Tetragonal Mg2Cu2BiSb from first principles

Mg2Cu2BiSb was built from CaCuBi (F-43m) by making a 2 + 2 superlattice of Bi and Sb (001) planes, then replacing Ca by Mg.

Structure relaxed by r2SCAN in a DFT program. Relaxed separately: the hybrid HSE06, PBEsol and the machine-learned potential SevenNet-0.

Computing times, on virtual CPUs of a shared AMD EPYC server
Method | k-points | One run
r2SCAN | 7×7×2 | 76 s on 1 CPU
PBEsol | 7×7×2 | 41 s on 1 CPU
r2SCAN+SOC | 7×7×2 | 84 s on 2 CPUs
HSE06 | 7×7×2 | 58 s on 6 CPUs
HISS+SOC | 7×7×2 | 3.3 min on 16 CPUs
SevenNet-0 | n/a | under 1 s on 1 CPU
One run is the wall time to compute the 12-atom cell from scratch, at fixed geometry with those k-points, plus any analysis of its bands, orbitals and charges, which differs between methods.

HSE06 tends to make a metal's bands too wide and its moments too large, so a GGA is often nearer to measurement. The density of states is a broadened average over interpolated bands, and can be 20% or more from the value at the Fermi level itself.

Property | r2SCAN | HSE06 | PBEsol | SevenNet-0
Formation energy (eV/atom) | −0.238 | −0.285 | −0.206 | −0.196
Volume per atom (Å³) | 20.57 | 20.78 | 20.34 | 21.27
Bulk modulus (GPa) | 69 | 65 | 69 | 65
Density of states within 0.4 eV of E_F (states/eV per atom) | 0.13 | 0.12 | 0.17 | n/a
Shear modulus (GPa) | 38 | 35 | 35 | 20
Debye temperature from elasticity (K) | 285 | 274 | 274 | 210
Highest phonon at Γ (cm⁻¹) | n/a | 218 | 230 | 211

It has no band gap in r2SCAN, and the states at the Fermi level are mainly Bi p, Mg s and Sb p. It has none in HSE06 or HISS+SOC either.

At 0 K, PBEsol finds no imaginary vibration at the zone centre.

The crystal is tetragonal (P-4m2). Its primitive cell in POSCAR format:
Mg2Cu2BiSb
1.0
4.435 0 0
0 4.435 0
0 0 12.5493
Mg Cu Sb Bi
4 4 2 2
Direct
0 0 0.004
0 0 0.4955
0.5 0.5 0.246
0.5 0.5 0.7545
0.5 0 0.125
0.5 0 0.625
0 0.5 0.3665
0 0.5 0.8835
0.5 0.5 0.0023
0 0 0.2477
0.5 0.5 0.4978
0 0 0.7522